Relaxed structures: Cd2SiMoO7

One point defect at a time was put into Cd2SiMoO7: O vacancy (site 4 of 5); O vacancy (site 5 of 5). The perfect cell has 33 atoms. Its lattice was held, and the atoms relaxed.

A neutral O vacancy (site 4 of 5) in Cd2SiMoO7 (Cm), 33-atom cell, relaxed in PBEsol (VASP):
32
Lattice="5.6998 0 5.0133 4.2269 -4.574 -4.972 4.2269 4.574 -4.972" pbc="T T T"
Mo 9.312 0 -5.377
O 7.453 0 -5.28
Si 5.913 0 -4.563
Si 12.352 0 -4.447
O 5.773 -1.35 -3.65
O 5.773 1.35 -3.65
O 9.511 0 -3.597
O 12.43 -1.367 -3.499
O 12.43 1.367 -3.499
Cd 7.212 -2.674 -2.712
Cd 7.212 2.674 -2.712
Cd 3.892 -1.792 -2.491
Cd 10.492 -1.781 -2.534
Cd 3.892 1.792 -2.491
Cd 10.492 1.781 -2.534
O 5.421 -3.077 -1.295
O 1.868 -1.505 -1.32
O 8.512 -1.547 -1.303
O 1.868 1.505 -1.32
O 8.512 1.547 -1.303
O 5.421 3.077 -1.295
O 3.959 0 -0.844
O 10.55 0 -0.81
Mo 1.586 0 -0.431
Mo 8.346 0 -0.432
O 6.529 0 -0.231
Si 4.992 0 0.445
O 4.893 -1.361 1.35
O 2.155 0 1.258
O 8.814 0 1.273
O 4.893 1.361 1.35
O 5.484 0 4.772

A neutral O vacancy (site 5 of 5) in Cd2SiMoO7 (Cm), 33-atom cell, relaxed in PBEsol (VASP):
32
Lattice="5.6998 0 5.0133 4.2269 -4.574 -4.972 4.2269 4.574 -4.972" pbc="T T T"
O 8.502 0 -9.869
O 11.568 0 -5.746
Mo 9.242 0 -5.428
O 7.424 0 -5.23
Si 5.884 0 -4.526
Si 12.542 0 -4.415
O 9.728 0 -3.73
O 5.781 -1.359 -3.623
O 5.781 1.359 -3.623
O 12.386 -1.364 -3.529
O 12.386 1.364 -3.529
Cd 7.125 -2.973 -2.747
Cd 7.125 2.973 -2.747
Cd 3.868 -1.806 -2.626
Cd 3.868 1.806 -2.626
Cd 10.482 -1.774 -2.469
Cd 10.482 1.774 -2.469
O 5.246 -3.077 -1.385
O 8.432 -1.507 -1.414
O 8.432 1.507 -1.414
O 5.246 3.077 -1.385
O 1.941 -1.541 -1.282
O 1.941 1.541 -1.282
O 10.532 0 -0.796
O 3.873 0 -0.649
Mo 8.266 0 -0.501
Mo 1.804 0 -0.428
O 6.456 0 -0.286
Si 5.013 0 0.541
O 8.747 0 1.226
O 4.944 -1.362 1.429
O 4.944 1.362 1.429
